Relaxed structures: PrFeSiGe

A uniaxial stress strained PrFeSiGe along [001]. Positive strain is tensile. Indices refer to the conventional cell of the ordered crystal (Amm2). The atoms and the rest of the lattice relaxed, so that the only stress is the imposed one.

PrFeSiGe (Amm2), spin-polarized, relaxed in PBEsol:
{"group": "Amm2", "cell": {"a": 4.036, "b": 4.033, "c": 16.771}, "sites": [["Fe", "2a", 0, 0, 0.7523], ["Fe", "2b", 0.5, 0, 0.2546], ["Ge", "2b", 0.5, 0, 0.5344], ["Ge", "2b", 0.5, 0, 0.6863], ["Pr", "2a", 0, 0, 0.1093], ["Pr", "2b", 0.5, 0, 0.8894], ["Si", "2a", 0, 0, 0.3145], ["Si", "2a", 0, 0, 0.4592]]}

PrFeSiGe (Amm2), -3% uniaxial strain along [001], spin-polarized, relaxed in PBEsol:
{"group": "Amm2", "cell": {"a": 4.079, "b": 4.052, "c": 16.269}, "sites": [["Fe", "2a", 0, 0, 0.7452], ["Fe", "2b", 0.5, 0, 0.2482], ["Ge", "2a", 0, 0, 0.3144], ["Ge", "2a", 0, 0, 0.4665], ["Pr", "2a", 0, 0, 0.1103], ["Pr", "2b", 0.5, 0, 0.8908], ["Si", "2b", 0.5, 0, 0.5393], ["Si", "2b", 0.5, 0, 0.6853]]}

PrFeSiGe (Amm2), -3% uniaxial strain along [001], other dimensions held, spin-polarized, relaxed in PBEsol:
{"group": "Amm2", "cell": {"a": 4.036, "b": 4.033, "c": 16.269}, "sites": [["Fe", "2a", 0, 0, 0.7522], ["Fe", "2b", 0.5, 0, 0.2544], ["Ge", "2b", 0.5, 0, 0.5338], ["Ge", "2b", 0.5, 0, 0.6853], ["Pr", "2a", 0, 0, 0.109], ["Pr", "2b", 0.5, 0, 0.8899], ["Si", "2a", 0, 0, 0.3149], ["Si", "2a", 0, 0, 0.4604]]}
